Crystal record: Sn3ZnO4 (P-1)

Sn3ZnO4 was built from Sn3ZnO4 (Pmm2; itself made from SnO by substitution) by rearranging the Zn and Sn atoms into a pattern of space group P1.

We optimised the atoms and lattice with plane-wave PBE+D3(BJ), keeping the symmetry. We then ran the hybrid B3LYP on the result.

Computing times, on virtual CPUs of a shared Intel Xeon (Granite Rapids) server
Method | k-points | One run
PBE+D3(BJ) | 5×5×4 | 3.3 min on 2 CPUs
r2SCAN+D3(BJ)-ATM | 5×5×4 | 90 s on 2 CPUs
B3LYP | 3×3×2 | 8 min on 2 CPUs
One run is the wall time to compute the 16-atom cell from scratch, at fixed geometry with those k-points, plus any analysis of its bands, orbitals and charges, which differs between methods.

The B3LYP k-mesh misses a band edge, which was reached by a step of 0.40 eV along the PBE+D3(BJ) bands. In PBE+D3(BJ), the conduction edge lies off the points of symmetry and was only roughly located, which at times puts the electron mass 10% or more off.

The crystal is triclinic (P-1). Its primitive cell in POSCAR format:
Sn3ZnO4
1.0
-3.7063 0.0847 -4.7024
3.6625 0.0958 -4.6677
-0.0103 -8.0347 0.1506
O Zn Sn
8 2 6
Direct
0.7571 0.2864 0.9926
0.2921 0.7612 0.008
0.9579 0.9888 0.242
0.4929 0.4635 0.2574
0.7632 0.2532 0.5085
0.2444 0.754 0.4957
0.0056 0.996 0.7543
0.4868 0.4968 0.7415
0.96 0.957 0.9945
0.29 0.793 0.2555
0.3842 0.3809 0.9911
0.8658 0.3691 0.2589
0.8698 0.8756 0.5036
0.3781 0.3642 0.4988
0.3802 0.8744 0.7464
0.8719 0.3859 0.7512

Band gap (eV): PBE+D3(BJ) gives 0.89, B3LYP gives 2.09
Formation energy (eV/atom): PBE+D3(BJ) gives −1.249
Volume per atom (Å³): PBE+D3(BJ) gives 17.33
Harmonic-mean electron mass (m_e): PBE+D3(BJ) gives 0.471

In PBE+D3(BJ) the gap is indirect; the valence edge is mainly Sn s and O p. The machine-learned potential SevenNet-0+D3(BJ) has no result, as it relaxes the crystal to another structure.